Monoclinic Pd5Ag4 from first principles

This crystal was built from Pd5Au4 (C2/m) by replacing Au by Ag.

How was it computed?
The geometry is from r2SCAN (VASP, 450 eV cutoff) under symmetry constraints. Values from PBEsol (VASP) and the machine-learned potential PET-OMAD-S follow a separate relaxation.

Computing times, on virtual CPUs of a shared Intel Xeon server
Method | k-points | One run
r2SCAN (VASP) | 8×8×4 | not given
r2SCAN (GPAW) | 8×8×4 | 9 min on 8 CPUs
PBEsol (VASP) | 8×8×4 | not given
PET-OMAD-S | n/a | under 1 s on 1 CPU
One run is the wall time to compute the 9-atom cell from scratch, at fixed geometry with those k-points, plus any analysis of its bands, orbitals and charges, which differs between methods.

The density of states is a broadened average over interpolated bands, and can be 20% or more from the value at the Fermi level itself.

Where are the atoms?
The crystal is monoclinic (C2/m). Its primitive cell in JSON:
{"lattice_angstrom": [[-2.0046, -4.446, 0.0193], [2.0046, -4.446, 0.0193], [0.0, 2.6386, 8.0369]], "species": ["Pd", "Pd", "Pd", "Pd", "Pd", "Ag", "Ag", "Ag", "Ag"], "fractional": [[0.0, 0.0, 0.0], [0.3313, 0.3313, 0.1078], [0.6687, 0.6687, 0.8922], [0.3328, 0.3328, 0.4434], [0.6672, 0.6672, 0.5566], [0.0007, 0.0007, 0.6669], [0.9993, 0.9993, 0.3331], [0.3342, 0.3342, 0.7787], [0.6658, 0.6658, 0.2213]]}

What is known of its stability?
At 0 K, PET-OMAD-S finds no imaginary vibration in a supercell of 72 atoms.

What does the calculation predict?
Method | Formation energy (eV/atom) | Volume per atom (Å³) | Bulk modulus (GPa) | Density of states at E_F (states/eV per atom)
r2SCAN | −0.063 | 15.94 | n/a | 0.60
PBEsol | −0.034 | 15.40 | n/a | 0.72
PET-OMAD-S | −0.016 | 15.44 | 149 | n/a

It has no band gap in r2SCAN, and the states at the Fermi level are mainly Pd d.